Orthorhombic HfZrTa2Si4 from first principles

This crystal was modelled from HfZrTi2Si4 (Pmm2; itself made from TiSi by substitution) by replacing Ti by Ta.

Method
We optimised the atoms and lattice with plane-wave PBEsol in GPAW, keeping the symmetry. For comparison we relaxed it with the machine-learned potential PET-MAD-S 1.6.

Computing times, on virtual CPUs of a shared server
Method | k-points | One run
PBEsol (GPAW) | 11×5×9 | 4.2 min on 2 CPUs
r2SCAN (GPAW) | 11×5×9 | 8 min on 6 CPUs
PET-MAD-S 1.6 | n/a | under 1 s on 1 CPU
One run is the wall time to compute the 8-atom cell from scratch, at fixed geometry with those k-points, plus any analysis of its bands, orbitals and charges, which differs between methods.

A machine-learned potential finds that this structure, once disturbed, distorts and gains at least 297 meV per atom. The density of states is a broadened average over interpolated bands, and can be 20% or more from the value at the Fermi level itself.

Properties
Formation energy (eV/atom): PBEsol gives −0.427, PET-MAD-S 1.6 gives −0.331
Volume per atom (Å³): PBEsol gives 16.34, PET-MAD-S 1.6 gives 16.79
Density of states at E_F (states/eV per atom): PBEsol gives 0.45

It has no band gap in PBEsol.

Stability
At 0 K, PET-MAD-S 1.6 finds it unstable, with imaginary vibration at the zone centre (down to 81i cm⁻¹).

Structure
The crystal is orthorhombic (Pmmm). Its primitive cell in JSON:
{"lattice_angstrom": [[3.6922, 0.0, 0.0], [0.0, 7.5847, 0.0], [0.0, 0.0, 4.6673]], "species": ["Si", "Si", "Si", "Si", "Ta", "Ta", "Zr", "Hf"], "fractional": [[0.0, 0.7583, 0.5508], [0.0, 0.2417, 0.5508], [0.5, 0.2419, 0.0508], [0.5, 0.7581, 0.0508], [0.5, 0.0, 0.5508], [0.0, 0.0, 0.0508], [0.5, 0.5, 0.5508], [0.0, 0.5, 0.0508]]}